Relaxed structures: Cs2BaPb2Te4

In Cs2BaPb2Te4, every Cs atom was replaced by Na, K, Rb or Tl. Each began in the structure of Cs2BaPb2Te4, and the atoms and the lattice relaxed within its symmetry.

Cs2BaPb2Te4 (C2/m), relaxed in PBEsol (VASP):
{"group": "C2/m", "cell": {"a": 19.631, "b": 4.599, "c": 9.538, "beta": 117.66}, "sites": [["Ba", "2a", 0, 0, 0], ["Cs", "4i", 0.1182, 0, 0.5506], ["Pb", "4i", 0.1942, 0.5, 0.037], ["Te", "4i", 0.0378, 0.5, 0.7744], ["Te", "4i", 0.1947, 0, 0.2486]]}

Rb2BaPb2Te4 (C2/m), held on the lattice of Cs2BaPb2Te4, relaxed in PBEsol (VASP):
{"group": "C2/m", "cell": {"a": 19.631, "b": 4.599, "c": 9.539, "beta": 117.66}, "sites": [["Ba", "2a", 0, 0, 0], ["Pb", "4i", 0.1949, 0.5, 0.0398], ["Rb", "4i", 0.1177, 0, 0.5482], ["Te", "4i", 0.0389, 0.5, 0.7717], ["Te", "4i", 0.1956, 0, 0.2529]]}
